NaSrP (R-3m)

The starting structure is a calculated one from the Alexandria database (agm002109739).

VASP relaxed the cell in r2SCAN, with PBE PAW potentials (Na_pv, P, Sr_sv), a 520 eV cutoff, Gaussian smearing of 0.1 eV. That geometry also served for G0W0@r2SCAN (VASP).

Computing times, on virtual CPUs of a shared Intel Xeon server
Method | k-points | One run
r2SCAN (VASP) | 6×6×6 | not given
MS2 (GPAW) | 6×6×6 | 14 min on 2 CPUs
PBE0-1/3 (VASP) | 3×3×3 | not given
HSE06 (VASP) | 3×3×3 | not given
G0W0@r2SCAN (VASP) | 4×4×4 | not given
evGW@r2SCAN (VASP) | 2×2×2 | not given
One run is the wall time to compute the 6-atom cell from scratch, at fixed geometry with those k-points, plus any analysis of its bands, orbitals and charges, which differs between methods.

The G0W0@r2SCAN gap is rough, as its basis and k-mesh aren't fully converged. The formation energy's elemental references include orthorhombic P. For the thermal conductivity, force constants were fitted to randomly displaced supercells, with k-meshes of their own, for the phonons' Boltzmann equation with three-phonon, four-phonon and isotope scattering. The crystal is perfect, ordered and at its 0 K volume, and conduction and scattering by electrons are left out. With r2SCAN or PBEsol, half of about 90 measured crystals came within a fifth and nine in ten within a factor of 2, not counting the softest and most anharmonic, for which no value is given. Heat that tunnels between modes is added, by Wigner's formula. Where no program gave Born charges under r2SCAN, PBEsol's were used, which in eleven tests changed a value by up to 4%. A learned potential lacks long-range dipole forces, and is typically 10 to 25% from DFT.

Property | Method and value
Band gap (eV) | r2SCAN gives 1.36, G0W0@r2SCAN gives 1.83
Formation energy (eV/atom) | r2SCAN gives −0.930
Volume per atom (Å³) | r2SCAN gives 29.90
Mean lattice thermal conductivity at 300 K (W/(m K)) | r2SCAN gives 2.48

In r2SCAN the gap is direct; the valence edge is mainly P p; the conduction edge is mainly P s and Na s. evGW@r2SCAN tends to overestimate gaps. The self-consistent evGW@r2SCAN in the program VASP gives a band gap of 1.85 eV. PBE0-1/3 typically makes a semiconductor's gap 1.1 eV too wide. The hybrid PBE0-1/3 in the program VASP disagrees on the band gap, giving 2.66 eV. LDA in the program Quantum ESPRESSO disagrees on the band gap, giving 0.78 eV.

At 0 K, PBEsol in the program VASP finds no imaginary vibration at the zone centre.

data_NaSrP
_symmetry_space_group_name_H-M 'R-3m'
_symmetry_Int_Tables_number 166
_cell_length_a 4.901
_cell_length_b 4.901
_cell_length_c 25.872
_cell_angle_alpha 90
_cell_angle_beta 90
_cell_angle_gamma 120
loop_
_atom_site_label
_atom_site_fract_x
_atom_site_fract_y
_atom_site_fract_z
Na1 0 0 0.1431
P1 0 0 0
P2 0 0 0.5
Sr1 0 0 0.3852